Crystal record: TiGaN2 (R3m)

TiGaN2 was modelled from ScAlN2 (R3m; itself made from AlN by substitution) by replacing Al by Ga, then replacing Sc by Ti.

Structure relaxed by r2SCAN in our DFT code. Also run on that structure: LDA (VASP). Relaxed separately: the hybrid HSE06 (our DFT code) and the machine-learned potential PET-OMat-S.

Computing times, on virtual CPUs of a shared AMD EPYC server
Method | k-points | One run
r2SCAN (our DFT code) | 13×13×13 | 2.3 min on 1 CPU
LDA (VASP) | 13×13×13 | not given
MS1 (VASP) | 13×13×13 | not given
r2SCAN+SOC (our DFT code) | 13×13×13 | 2.8 min on 2 CPUs
HSE06 (our DFT code) | 12×12×12 | 74 s on 16 CPUs
PET-OMat-S | n/a | under 1 s on 1 CPU
One run is the wall time to compute the 8-atom cell from scratch, at fixed geometry with those k-points, plus any analysis of its bands, orbitals and charges, which differs between methods.

HSE06 tends to make a metal's bands too wide and its moments too large, so a GGA is often nearer to measurement. The density of states is a broadened average over interpolated bands, and can be 20% or more from the value at the Fermi level itself.

The crystal is trigonal, R3m (No. 160, hexagonal axes), with a = 3.201 Å, c = 31.779 Å. Its sites are N 3a (0, 0, 0.3140), 3a (0, 0, 0.5636), 3a (0, 0, 0.8103), 3a (0, 0, 0.0621); Ga 3a (0, 0, 0.0003), 3a (0, 0, 0.7487); Ti 3a (0, 0, 0.2499), 3a (0, 0, 0.5010).

Property | r2SCAN | HSE06 | PET-OMat-S | LDA
Formation energy (eV/atom) | −1.064 | −0.967 | −0.925 | n/a
Volume per atom (Å³) | 11.75 | 11.67 | 12.08 | n/a
Bulk modulus (GPa) | n/a | n/a | 178 | n/a
Density of states at E_F (states/eV per atom) | 0.32 | 0.18 | n/a | 0.39
Highest phonon at Γ (cm⁻¹) | 690 | n/a | 655 | n/a

It has no band gap in r2SCAN, and the states at the Fermi level are mainly Ti d. It has none in HSE06 either.

At 0 K, r2SCAN finds no imaginary vibration at the zone centre.